Monoclinic C5H10N2Se2 from first principles

This crystal was built from C5H10N2S2 (C2/c) by replacing S by Se.

VASP relaxed the cell in HSE06+D3, with PBE PAW potentials (H, C, N, Se), a 520 eV cutoff, Gaussian smearing of 0.02 eV, 25% exact exchange screened at 0.2 1/Å, and energies, forces and stresses corrected to twice the k-points along each axis by r2SCAN's change. A copy was also relaxed with r2SCAN+D3(BJ) (our DFT code) and rVV10 (our DFT code).

Computing times, on virtual CPUs of a shared AMD EPYC server
Method | k-points | One run
HSE06+D3 (VASP) | 2×2×2 | not given
rVV10 (our DFT code) | 3×3×3 | 45 s on 1 CPU
r2SCAN+D3(BJ) (our DFT code) | 3×3×3 | 48 s on 1 CPU
r2SCAN+D3(BJ) (VASP) | 3×3×3 | not given
r2SCANh (VASP) | 2×2×2 | not given
HSE06+BSE (VASP) | 4×4×4 | not given
One run is the wall time to compute the 38-atom cell from scratch, at fixed geometry with those k-points, plus any analysis of its bands, orbitals and charges, which differs between methods. Semilocal runs correct the energies, forces and stresses of HSE06+D3 (VASP) for a coarse k-mesh, and a single run's time leaves them out. The time of a method with +BSE in its name includes its semilocal bands and screening, but not the run whose gap it borrows.

The formation energy's elemental references include diamond-cubic C. HSE06+D3 (VASP): In tests on layered crystals, this functional mostly had a layer's own lattice within 1%, but put the layers 2 to 3% too far apart. The HSE06+D3 k-mesh is coarse, which can put its gap about 0.1 eV off.

The crystal is monoclinic, C2/c (No. 15), with a = 11.374 Å, b = 8.925 Å, c = 7.546 Å, β = 97.6°. Its sites are H 8f (0.1010, 0.676, 0.068), 8f (0.2215, 0.325, 0.239), 8f (0.1881, 0.177, 0.080), 8f (0.4990, 0.326, 0.097), 8f (0.0701, 0.480, 0.318); C 8f (0.1551, 0.243, 0.184), 8f (0.0390, 0.242, 0.501), 4e (0, 0.409, 1/4); N 8f (0.0487, 0.320, 0.117); Se 8f (0.1411, 0.099, 0.384).

Property | Method and value
Band gap (eV) | HSE06+D3 gives 3.72, r2SCAN+D3(BJ) gives 2.74, rVV10 gives 2.18
Formation energy (eV/atom) | r2SCAN+D3(BJ) gives −0.037, rVV10 gives −0.030
Volume per atom (Å³) | HSE06+D3 gives 9.99, r2SCAN+D3(BJ) gives 9.69, rVV10 gives 9.78
Bulk modulus (GPa) | rVV10 gives 15
Harmonic-mean electron mass (m_e) | r2SCAN+D3(BJ) gives 2.214, rVV10 gives 2.245

The machine-learned potential SevenNet-0+D3(BJ) has no result, as it relaxes the crystal to another structure. Excitons were added by the Bethe-Salpeter equation (HSE06+BSE, in VASP), on r2SCAN bands moved rigidly to the gap of HSE06+D3. In tests, such excitons' binding energies lay 10 to 90% above those of published calculations. The ions are held still. In a polar crystal their screening weakens the real binding, at times severalfold if it is well under 1 eV. In HSE06+BSE, the lowest direct exciton's binding energy is 1.50 eV. The binding energy counts from the smallest direct gap, and that exciton is dark or weak.

At 0 K, rVV10 finds no imaginary vibration at the zone centre.